Crystal record: Mg2AgCuAs2 (P-4m2)

The starting structure is that of CuMnAs (P4/nmm), with Mn replaced by Mg and half of the Cu replaced by Ag in one ordered arrangement.

Method
PBE: plane-wave DFT (VASP), gave the structure
SevenNet-0: machine-learned potential, relaxed for itself

Computing times, on virtual CPUs of a shared server
Method | k-points | One run
PBE (VASP) | 10×10×6 | 2.5 min on 1 CPU
SevenNet-0 | n/a | under 1 s on 1 CPU
One run is the wall time to compute the 6-atom cell from scratch, at fixed geometry with those k-points, plus any analysis of its bands, orbitals and charges, which differs between methods.

The density of states is a broadened average over interpolated bands, and can be 20% or more from the value at the Fermi level itself.

Structure
Tetragonal, P-4m2 (No. 115), with a = 4.061 Å, c = 6.629 Å
Mg 2g (0, 1/2, 0.175)
Cu 1d (0, 0, 1/2)
As 2g (1/2, 0, 0.230)
Ag 1c (1/2, 1/2, 1/2)

Properties
Property | Method and value
Formation energy (eV/atom) | PBE gives −0.296, SevenNet-0 gives −0.298
Volume per atom (Å³) | PBE gives 18.22, SevenNet-0 gives 18.14
Bulk modulus (GPa) | SevenNet-0 gives 76
Density of states at E_F (states/eV per atom) | PBE gives 0.08

It has no band gap in PBE.

Stability
At 0 K, SevenNet-0 finds no imaginary vibration in a supercell of 48 atoms.